Relaxed structures: TaMoS3Se

Sheets with different numbers of (100) layers were taken from layered TaMoS3Se, stacked as in the bulk. Indices refer to the conventional cell of the ordered crystal (Cm). Each sheet stands free in vacuum, and its atoms and in-plane lattice relaxed.

TaMoS3Se (Cm), relaxed in rVV10:
{"group": "Cm", "cell": {"a": 12.475, "b": 3.336, "c": 5.779, "beta": 98.3}, "sites": [["Mo", "2a", 0.4967, 0.5, 0.003], ["S", "2a", 0.1227, 0.5, 0.2017], ["S", "2a", 0.3705, 0, 0.1223], ["S", "2a", 0.3739, 0.5, 0.6304], ["Se", "2a", 0.1378, 0, 0.7135], ["Ta", "2a", 0.4964, 0, 0.495]]}

A sheet of TaMoS3Se (Cm), 1 layer, relaxed in r2SCAN+D3(BJ):
6
Lattice="5.7087 0 0 0 3.2987 0 0 0 16.2992" pbc="T T F"
S 0.924 1.649 6.531
S 3.825 0 6.559
Mo 0.01 0 8.064
Ta 2.851 1.649 8.055
S 0.933 1.649 9.581
Se 3.826 0 9.776

A sheet of TaMoS3Se (Cm), 1 layer, relaxed in rVV10:
6
Lattice="5.7778 0 0 0 3.3392 0 0 0 16.2992" pbc="T T F"
S 3.872 0 6.538
S 0.935 1.67 6.504
Mo 0.016 0 8.063
Ta 2.879 1.67 8.051
S 0.945 1.67 9.605
Se 3.872 0 9.806

A sheet of TaMoS3Se (Cm), 2 layers, relaxed in r2SCAN+D3(BJ):
12
Lattice="5.7042 0 0 0 3.294 0 0 0 22.4705" pbc="T T F"
S 0.931 1.647 6.547
S 3.835 0 6.572
Mo 0.024 0 8.087
Ta 2.855 1.647 8.067
S 0.945 1.647 9.602
Se 3.83 0 9.782
S 0.032 0 12.686
S 2.917 1.647 12.719
Ta 1.946 0 14.217
Mo 4.816 1.647 14.21
S 0.029 0 15.737
Se 2.927 1.647 15.936

A sheet of TaMoS3Se (Cm), 2 layers, relaxed in rVV10:
12
Lattice="5.7767 0 0 0 3.3381 0 0 0 22.4705" pbc="T T F"
S 3.885 0 6.528
S 0.941 1.669 6.497
Ta 2.884 1.669 8.04
Mo 0.029 0 8.063
S 0.958 1.669 9.604
Se 3.878 0 9.789
S 0.033 0 12.68
S 2.954 1.669 12.721
Ta 1.966 0 14.238
Mo 4.882 1.669 14.23
S 0.03 0 15.782
Se 2.966 1.669 15.99

A sheet of TaMoS3Se (Cm), 3 layers, relaxed in r2SCAN+D3(BJ):
18
Lattice="5.7027 0 0 0 3.2927 0 0 0 28.6418" pbc="T T F"
S 3.839 0 6.591
S 0.935 1.646 6.567
Mo 0.029 0 8.108
Ta 2.858 1.646 8.088
S 0.95 1.646 9.623
Se 3.834 0 9.802
S 0.038 0 12.702
S 2.928 1.646 12.734
Ta 1.951 0 14.229
Mo 4.827 1.646 14.232
S 0.041 0 15.756
Se 2.933 1.646 15.941
S 4.842 1.646 18.837
S 2.023 0 18.87
Mo 3.922 0 20.36
Ta 1.053 1.646 20.368
S 4.839 1.646 21.889
Se 2.035 0 22.088

A sheet of TaMoS3Se (Cm), 3 layers, relaxed in rVV10:
18
Lattice="5.7787 0 0 0 3.3374 0 0 0 28.6418" pbc="T T F"
S 3.89 0 6.525
S 0.945 1.669 6.494
Ta 2.888 1.669 8.037
Mo 0.033 0 8.061
S 0.963 1.669 9.602
Se 3.883 0 9.786
S 0.039 0 12.673
S 2.967 1.669 12.712
Ta 1.97 0 14.225
Mo 4.896 1.669 14.229
S 0.042 0 15.781
Se 2.972 1.669 15.971
S 2.051 0 18.896
S 4.909 1.669 18.855
Mo 3.981 0 20.404
Ta 1.062 1.669 20.412
S 4.905 1.669 21.958
Se 2.064 0 22.165
